Relaxed structures: AgZnAsS4

In AgZnAsS4, every Zn atom was replaced by Mg, Ca or Cd. Each began in the structure of AgZnAsS4, and the atoms and the lattice relaxed within its symmetry.

AgZnAsS4 (I-4), relaxed in AM05 (VASP):
{"group": "I-4", "cell": {"a": 5.437, "c": 10.085}, "sites": [["Ag", "2a", 0, 0, 0], ["As", "2b", 0, 0, 0.5], ["S", "8g", 0.2137, 0.7614, 0.3657], ["Zn", "2d", 0, 0.5, 0.75]]}

AgZnAsS4 (I-4), relaxed in BEEF-vdW (VASP):
{"group": "I-4", "cell": {"a": 5.636, "c": 10.095}, "sites": [["Ag", "2a", 0, 0, 0], ["As", "2b", 0, 0, 0.5], ["S", "8g", 0.2112, 0.7699, 0.3658], ["Zn", "2d", 0, 0.5, 0.75]]}

AgMgAsS4 (I-4), relaxed in PBEsol (our DFT code):
{"group": "I-4", "cell": {"a": 5.424, "c": 10.246}, "sites": [["Ag", "2a", 0, 0, 0], ["As", "2b", 0, 0, 0.5], ["Mg", "2d", 0, 0.5, 0.75], ["S", "8g", 0.1962, 0.7468, 0.368]]}

AgMgAsS4 (I-4), relaxed in AM05 (VASP):
{"group": "I-4", "cell": {"a": 5.457, "c": 10.433}, "sites": [["Ag", "2a", 0, 0, 0], ["As", "2b", 0, 0, 0.5], ["Mg", "2d", 0, 0.5, 0.75], ["S", "8g", 0.2009, 0.7525, 0.3711]]}

AgMgAsS4 (I-4), relaxed in BEEF-vdW (VASP):
{"group": "I-4", "cell": {"a": 5.649, "c": 10.4}, "sites": [["Ag", "2a", 0, 0, 0], ["As", "2b", 0, 0, 0.5], ["Mg", "2d", 0, 0.5, 0.75], ["S", "8g", 0.2019, 0.764, 0.3699]]}

AgCaAsS4 (I-4), relaxed in PBEsol (our DFT code):
{"group": "I-4", "cell": {"a": 5.44, "c": 11.466}, "sites": [["Ag", "2a", 0, 0, 0], ["As", "2b", 0, 0, 0.5], ["Ca", "2d", 0, 0.5, 0.75], ["S", "8g", 0.1837, 0.7386, 0.3835]]}

AgCaAsS4 (I-4), relaxed in AM05 (VASP):
{"group": "I-4", "cell": {"a": 5.463, "c": 11.803}, "sites": [["Ag", "2a", 0, 0, 0], ["As", "2b", 0, 0, 0.5], ["Ca", "2d", 0, 0.5, 0.75], ["S", "8g", 0.1898, 0.7449, 0.3869]]}

AgCaAsS4 (I-4), relaxed in BEEF-vdW (VASP):
{"group": "I-4", "cell": {"a": 5.656, "c": 11.615}, "sites": [["Ag", "2a", 0, 0, 0], ["As", "2b", 0, 0, 0.5], ["Ca", "2d", 0, 0.5, 0.75], ["S", "8g", 0.1838, 0.7515, 0.3839]]}

AgCdAsS4 (I-4), relaxed in PBEsol (our DFT code):
{"group": "I-4", "cell": {"a": 5.44, "c": 10.381}, "sites": [["Ag", "2a", 0, 0, 0], ["As", "2b", 0, 0, 0.5], ["Cd", "2d", 0, 0.5, 0.75], ["S", "8g", 0.1899, 0.7408, 0.3704]]}

AgCdAsS4 (I-4), relaxed in AM05 (VASP):
{"group": "I-4", "cell": {"a": 5.475, "c": 10.609}, "sites": [["Ag", "2a", 0, 0, 0], ["As", "2b", 0, 0, 0.5], ["Cd", "2d", 0, 0.5, 0.75], ["S", "8g", 0.1947, 0.7465, 0.3739]]}

AgCdAsS4 (I-4), relaxed in BEEF-vdW (VASP):
{"group": "I-4", "cell": {"a": 5.667, "c": 10.642}, "sites": [["Ag", "2a", 0, 0, 0], ["As", "2b", 0, 0, 0.5], ["Cd", "2d", 0, 0.5, 0.75], ["S", "8g", 0.1903, 0.7537, 0.3737]]}

AgCdAsS4 (I-4), held on the lattice of AgZnAsS4, relaxed in r2SCAN (our DFT code):
{"group": "I-4", "cell": {"a": 5.526, "c": 9.978}, "sites": [["Ag", "2a", 0, 0, 0], ["As", "2b", 0, 0, 0.5], ["Cd", "2d", 0, 0.5, 0.75], ["S", "8g", 0.1855, 0.7448, 0.3686]]}

AgCdAsS4 (I-4), held on the lattice of AgZnAsS4, relaxed in PBEsol (our DFT code):
{"group": "I-4", "cell": {"a": 5.388, "c": 9.995}, "sites": [["Ag", "2a", 0, 0, 0], ["As", "2b", 0, 0, 0.5], ["Cd", "2d", 0, 0.5, 0.75], ["S", "8g", 0.184, 0.734, 0.3659]]}

AgCdAsS4 (I-4), held on the lattice of AgZnAsS4, relaxed in AM05 (VASP):
{"group": "I-4", "cell": {"a": 5.437, "c": 10.085}, "sites": [["Ag", "2a", 0, 0, 0], ["As", "2b", 0, 0, 0.5], ["Cd", "2d", 0, 0.5, 0.75], ["S", "8g", 0.1872, 0.7384, 0.3683]]}

AgCdAsS4 (I-4), held on the lattice of AgZnAsS4, relaxed in BEEF-vdW (VASP):
{"group": "I-4", "cell": {"a": 5.635, "c": 10.098}, "sites": [["Ag", "2a", 0, 0, 0], ["As", "2b", 0, 0, 0.5], ["Cd", "2d", 0, 0.5, 0.75], ["S", "8g", 0.1838, 0.7464, 0.3684]]}
